Relaxed structures: Ag2FeCuP2O8

A uniaxial stress strained Ag2FeCuP2O8 along [001]. Positive strain is tensile. The atoms and the rest of the lattice relaxed, so that the only stress is the imposed one.

Ag2FeCuP2O8 (P-4), spin-polarized, relaxed in r2SCAN:
{"group": "P-4", "cell": {"a": 5.532, "c": 6.089}, "sites": [["Ag", "1a", 0, 0, 0], ["Ag", "1d", 0.5, 0.5, 0.5], ["Cu", "1c", 0.5, 0.5, 0], ["Fe", "1b", 0, 0, 0.5], ["O", "4h", 0.1279, 0.3091, 0.6099], ["O", "4h", 0.1905, 0.6323, 0.8957], ["P", "2g", 0, 0.5, 0.7564]]}

Ag2FeCuP2O8 (P-4), spin-polarized, relaxed in revPBE0 (doubtful: it relaxed to a cell whose proportions differ from the given one's by over 8%):
{"group": "P-4", "cell": {"a": 5.453, "c": 6.849}, "sites": [["Ag", "1a", 0, 0, 0], ["Ag", "1d", 0.5, 0.5, 0.5], ["Cu", "1c", 0.5, 0.5, 0], ["Fe", "1b", 0, 0, 0.5], ["O", "4h", 0.1274, 0.3056, 0.6309], ["O", "4h", 0.1959, 0.6283, 0.8868], ["P", "2g", 0, 0.5, 0.7597]]}

Ag2FeCuP2O8 (P-4), -1.5% uniaxial strain along [001], spin-polarized, relaxed in r2SCAN:
{"group": "P-4", "cell": {"a": 5.551, "c": 5.996}, "sites": [["Ag", "1a", 0, 0, 0], ["Ag", "1d", 0.5, 0.5, 0.5], ["Cu", "1c", 0.5, 0.5, 0], ["Fe", "1b", 0, 0, 0.5], ["O", "4h", 0.1275, 0.3098, 0.608], ["O", "4h", 0.19, 0.6318, 0.8983], ["P", "2g", 0, 0.5, 0.7567]]}

Ag2FeCuP2O8 (P-4), -1.5% uniaxial strain along [001], spin-polarized, relaxed in PBEsol:
{"group": "P-4", "cell": {"a": 5.519, "c": 5.962}, "sites": [["Ag", "1a", 0, 0, 0], ["Ag", "1d", 0.5, 0.5, 0.5], ["Cu", "1c", 0.5, 0.5, 0], ["Fe", "1b", 0, 0, 0.5], ["O", "4h", 0.1313, 0.3091, 0.6031], ["O", "4h", 0.1898, 0.6376, 0.8962], ["P", "2g", 0, 0.5, 0.7547]]}

Ag2FeCuP2O8 (P-4), -1.5% uniaxial strain along [001], spin-polarized, relaxed in revPBE0 (doubtful: it relaxed to a cell whose proportions differ from the given one's by over 8%):
{"group": "P-4", "cell": {"a": 5.475, "c": 6.747}, "sites": [["Ag", "1a", 0, 0, 0], ["Ag", "1d", 0.5, 0.5, 0.5], ["Cu", "1c", 0.5, 0.5, 0], ["Fe", "1b", 0, 0, 0.5], ["O", "4h", 0.1269, 0.3063, 0.6295], ["O", "4h", 0.1953, 0.6276, 0.8891], ["P", "2g", 0, 0.5, 0.7602]]}

Ag2FeCuP2O8 (P-4), -1.5% uniaxial strain along [001], spin-polarized, relaxed in HSE06 (doubtful: it relaxed to a cell whose proportions differ from the given one's by over 8%):
{"group": "P-4", "cell": {"a": 5.463, "c": 6.561}, "sites": [["Ag", "1a", 0, 0, 0], ["Ag", "1d", 0.5, 0.5, 0.5], ["Cu", "1c", 0.5, 0.5, 0], ["Fe", "1b", 0, 0, 0.5], ["O", "4h", 0.1286, 0.3072, 0.6264], ["O", "4h", 0.1945, 0.6293, 0.8922], ["P", "2g", 0, 0.5, 0.7604]]}

Ag2FeCuP2O8 (P-4), +1.5% uniaxial strain along [001], spin-polarized, relaxed in r2SCAN:
{"group": "P-4", "cell": {"a": 5.513, "c": 6.179}, "sites": [["Ag", "1a", 0, 0, 0], ["Ag", "1d", 0.5, 0.5, 0.5], ["Cu", "1c", 0.5, 0.5, 0], ["Fe", "1b", 0, 0, 0.5], ["O", "4h", 0.1284, 0.3085, 0.6116], ["O", "4h", 0.1911, 0.6329, 0.8933], ["P", "2g", 0, 0.5, 0.7561]]}

Ag2FeCuP2O8 (P-4), +1.5% uniaxial strain along [001], spin-polarized, relaxed in PBEsol:
{"group": "P-4", "cell": {"a": 5.48, "c": 6.144}, "sites": [["Ag", "1a", 0, 0, 0], ["Ag", "1d", 0.5, 0.5, 0.5], ["Cu", "1c", 0.5, 0.5, 0], ["Fe", "1b", 0, 0, 0.5], ["O", "4h", 0.1323, 0.3077, 0.6066], ["O", "4h", 0.1911, 0.6388, 0.8908], ["P", "2g", 0, 0.5, 0.754]]}

Ag2FeCuP2O8 (P-4), +1.5% uniaxial strain along [001], spin-polarized, relaxed in revPBE0 (doubtful: it relaxed to a cell whose proportions differ from the given one's by over 8%):
{"group": "P-4", "cell": {"a": 5.429, "c": 6.953}, "sites": [["Ag", "1a", 0, 0, 0], ["Ag", "1d", 0.5, 0.5, 0.5], ["Cu", "1c", 0.5, 0.5, 0], ["Fe", "1b", 0, 0, 0.5], ["O", "4h", 0.1278, 0.3048, 0.6323], ["O", "4h", 0.1965, 0.6287, 0.8848], ["P", "2g", 0, 0.5, 0.7594]]}

Ag2FeCuP2O8 (P-4), +1.5% uniaxial strain along [001], spin-polarized, relaxed in HSE06 (doubtful: it relaxed to a cell whose proportions differ from the given one's by over 8%):
{"group": "P-4", "cell": {"a": 5.419, "c": 6.761}, "sites": [["Ag", "1a", 0, 0, 0], ["Ag", "1d", 0.5, 0.5, 0.5], ["Cu", "1c", 0.5, 0.5, 0], ["Fe", "1b", 0, 0, 0.5], ["O", "4h", 0.1296, 0.3058, 0.6296], ["O", "4h", 0.1957, 0.6303, 0.8882], ["P", "2g", 0, 0.5, 0.7598]]}

Ag2FeCuP2O8 (P-4), +3% uniaxial strain along [001], spin-polarized, relaxed in r2SCAN:
{"group": "P-4", "cell": {"a": 5.494, "c": 6.27}, "sites": [["Ag", "1a", 0, 0, 0], ["Ag", "1d", 0.5, 0.5, 0.5], ["Cu", "1c", 0.5, 0.5, 0], ["Fe", "1b", 0, 0, 0.5], ["O", "4h", 0.1288, 0.3078, 0.6132], ["O", "4h", 0.1917, 0.6334, 0.8907], ["P", "2g", 0, 0.5, 0.7558]]}

Ag2FeCuP2O8 (P-4), +3% uniaxial strain along [001], spin-polarized, relaxed in PBEsol:
{"group": "P-4", "cell": {"a": 5.461, "c": 6.234}, "sites": [["Ag", "1a", 0, 0, 0], ["Ag", "1d", 0.5, 0.5, 0.5], ["Cu", "1c", 0.5, 0.5, 0], ["Fe", "1b", 0, 0, 0.5], ["O", "4h", 0.1328, 0.307, 0.6082], ["O", "4h", 0.1918, 0.6394, 0.8881], ["P", "2g", 0, 0.5, 0.7536]]}

Ag2FeCuP2O8 (P-4), +3% uniaxial strain along [001], spin-polarized, relaxed in revPBE0 (doubtful: it relaxed to a cell whose proportions differ from the given one's by over 8%):
{"group": "P-4", "cell": {"a": 5.406, "c": 7.056}, "sites": [["Ag", "1a", 0, 0, 0], ["Ag", "1d", 0.5, 0.5, 0.5], ["Cu", "1c", 0.5, 0.5, 0], ["Fe", "1b", 0, 0, 0.5], ["O", "4h", 0.1283, 0.304, 0.6337], ["O", "4h", 0.1972, 0.6292, 0.8829], ["P", "2g", 0, 0.5, 0.7591]]}

Ag2FeCuP2O8 (P-4), +3% uniaxial strain along [001], spin-polarized, relaxed in HSE06 (doubtful: it relaxed to a cell whose proportions differ from the given one's by over 8%):
{"group": "P-4", "cell": {"a": 5.396, "c": 6.861}, "sites": [["Ag", "1a", 0, 0, 0], ["Ag", "1d", 0.5, 0.5, 0.5], ["Cu", "1c", 0.5, 0.5, 0], ["Fe", "1b", 0, 0, 0.5], ["O", "4h", 0.13, 0.3051, 0.6311], ["O", "4h", 0.1963, 0.6308, 0.8862], ["P", "2g", 0, 0.5, 0.7596]]}

Ag2FeCuP2O8 (P-4), +3% uniaxial strain along [001], other dimensions held, spin-polarized, relaxed in r2SCAN:
{"group": "P-4", "cell": {"a": 5.533, "c": 6.27}, "sites": [["Ag", "1a", 0, 0, 0], ["Ag", "1d", 0.5, 0.5, 0.5], ["Cu", "1c", 0.5, 0.5, 0], ["Fe", "1b", 0, 0, 0.5], ["O", "4h", 0.1265, 0.3079, 0.613], ["O", "4h", 0.1915, 0.6313, 0.8909], ["P", "2g", 0, 0.5, 0.7557]]}

Ag2FeCuP2O8 (P-4), +3% uniaxial strain along [001], other dimensions held, spin-polarized, relaxed in PBEsol:
{"group": "P-4", "cell": {"a": 5.5, "c": 6.234}, "sites": [["Ag", "1a", 0, 0, 0], ["Ag", "1d", 0.5, 0.5, 0.5], ["Cu", "1c", 0.5, 0.5, 0], ["Fe", "1b", 0, 0, 0.5], ["O", "4h", 0.1305, 0.3071, 0.6079], ["O", "4h", 0.1914, 0.6372, 0.8884], ["P", "2g", 0, 0.5, 0.7536]]}

Ag2FeCuP2O8 (P-4), +3% uniaxial strain along [001], other dimensions held, spin-polarized, relaxed in revPBE0 (doubtful: it relaxed to a cell whose proportions differ from the given one's by over 8%):
{"group": "P-4", "cell": {"a": 5.452, "c": 7.056}, "sites": [["Ag", "1a", 0, 0, 0], ["Ag", "1d", 0.5, 0.5, 0.5], ["Cu", "1c", 0.5, 0.5, 0], ["Fe", "1b", 0, 0, 0.5], ["O", "4h", 0.1253, 0.3043, 0.6336], ["O", "4h", 0.1969, 0.6263, 0.8835], ["P", "2g", 0, 0.5, 0.7593]]}

Ag2FeCuP2O8 (P-4), +3% uniaxial strain along [001], other dimensions held, spin-polarized, relaxed in HSE06 (doubtful: it relaxed to a cell whose proportions differ from the given one's by over 8%):
{"group": "P-4", "cell": {"a": 5.441, "c": 6.861}, "sites": [["Ag", "1a", 0, 0, 0], ["Ag", "1d", 0.5, 0.5, 0.5], ["Cu", "1c", 0.5, 0.5, 0], ["Fe", "1b", 0, 0, 0.5], ["O", "4h", 0.1272, 0.3054, 0.6309], ["O", "4h", 0.196, 0.6282, 0.8866], ["P", "2g", 0, 0.5, 0.7597]]}
